Crystal record: Tl2Cu2ZrSe4 (C2/m)

This crystal was modelled from Tl2Cu2HfSe4 (C2/m) by replacing Hf by Zr.

Method
r2SCAN: meta-GGA DFT (VASP), gave the structure
HSE06: hybrid DFT (VASP), at the r2SCAN geometry
PBEsol: plane-wave DFT (VASP), relaxed for itself
SevenNet-0: machine-learned potential, relaxed for itself

Computing times, on virtual CPUs of a shared Intel Xeon server
Method | k-points | One run
r2SCAN (VASP) | 8×8×4 | not given
r2SCAN (GPAW) | 8×8×4 | 14 min on 8 CPUs
PBEsol (VASP) | 8×8×4 | not given
PBEsol0 (VASP) | 4×4×2 | not given
HSE06 (VASP) | 8×8×4 | not given
SevenNet-0 | n/a | under 1 s on 1 CPU
One run is the wall time to compute the 9-atom cell from scratch, at fixed geometry with those k-points, plus any analysis of its bands, orbitals and charges, which differs between methods. HSE06 (VASP) takes its exact exchange from every second k-point along each axis.

Spin-orbit coupling is left out of the properties listed below, though the crystal holds Tl.

Structure
{"space_group": "C2/m (No. 12)", "abc_angstrom": [14.381, 3.923, 7.962], "angles": [90, 108.69, 90], "sites": [["Cu", "4i", 0.3173, 0, 0.0125], ["Se", "4i", 0.1962, 0, 0.1819], ["Se", "4i", 0.4817, 0, 0.225], ["Zr", "2a", 0, 0, 0], ["Tl", "4i", 0.139, 0, 0.5733]]}

Zr has 6 Se at 2.73 Å.

Stability
At 0 K, SevenNet-0 finds no imaginary vibration in a supercell of 18 atoms.

Properties
Method | Band gap (eV) | Formation energy (eV/atom) | Volume per atom (Å³) | Bulk modulus (GPa)
r2SCAN | 0.26 | −0.798 | 23.64 | n/a
HSE06 | 0.83 | n/a | n/a | n/a
PBEsol | 0.00 | −0.658 | 22.46 | n/a
SevenNet-0 | n/a | −0.669 | 24.17 | 20

The r2SCAN gap is so narrow that the bands may be crossed or inverted. The hybrid PBEsol0 in the program VASP disagrees on the band gap, giving 1.45 eV.